Relaxed structures: ScGaN2

The Sc and Ga atoms of ScGaN2 were arranged in different patterns on the sites that they share. All patterns used one cell of 16 atoms with 8 of these sites, and the atoms and the lattice relaxed.

ScGaN2 (P4/mmm), relaxed in PBEsol (Quantum ESPRESSO):
{"group": "P4/mmm", "cell": {"a": 3.082, "c": 4.39}, "sites": [["Ga", "1d", 0.5, 0.5, 0.5], ["N", "1b", 0, 0, 0.5], ["N", "1c", 0.5, 0.5, 0], ["Sc", "1a", 0, 0, 0]]}

ScGaN2 (P4/mmm), relaxed in AM05 (VASP):
{"group": "P4/mmm", "cell": {"a": 3.084, "c": 4.394}, "sites": [["Ga", "1d", 0.5, 0.5, 0.5], ["N", "1b", 0, 0, 0.5], ["N", "1c", 0.5, 0.5, 0], ["Sc", "1a", 0, 0, 0]]}

ScGaN2 (Imma), relaxed in PBEsol (Quantum ESPRESSO):
{"group": "Imma", "cell": {"a": 6.21, "b": 8.676, "c": 6.15}, "sites": [["Ga", "4b", 0, 0, 0.5], ["Ga", "4c", 0.25, 0.25, 0.25], ["N", "4e", 0, 0.25, 0.4843], ["N", "4e", 0, 0.25, 0.9952], ["N", "8g", 0.25, 0.0042, 0.25], ["Sc", "4a", 0, 0, 0], ["Sc", "4d", 0.25, 0.25, 0.75]]}

ScGaN2 (Fd-3m), relaxed in PBEsol (Quantum ESPRESSO):
{"group": "Fd-3m", "origin": 2, "cell": {"a": 8.698}, "sites": [["Ga", "16d", 0, 0, 0.5], ["N", "32e", 0.0031, 0.0031, 0.7469], ["Sc", "16c", 0, 0, 0]]}

ScGaN2 (Fd-3m), relaxed in AM05 (VASP):
{"group": "Fd-3m", "origin": 2, "cell": {"a": 8.701}, "sites": [["Ga", "16d", 0, 0, 0.5], ["N", "32e", 0.0034, 0.0034, 0.7466], ["Sc", "16c", 0, 0, 0]]}
